Relaxed structures: Sr2TiNbO6

In Sr2TiNbO6, every Nb atom was replaced by Ta or Bi. Each began in the structure of Sr2TiNbO6, and the atoms and the lattice relaxed within its symmetry.

Sr2TiBiO6 (P4/mmm), held on the lattice of Sr2TiNbO6, relaxed in PBE (VASP):
{"group": "P4/mmm", "cell": {"a": 4.007, "c": 8.007}, "sites": [["Bi", "1d", 0.5, 0.5, 0.5], ["O", "2e", 0, 0.5, 0.5], ["O", "2f", 0, 0.5, 0], ["O", "2h", 0.5, 0.5, 0.2331], ["Sr", "2g", 0, 0, 0.2251], ["Ti", "1c", 0.5, 0.5, 0]]}
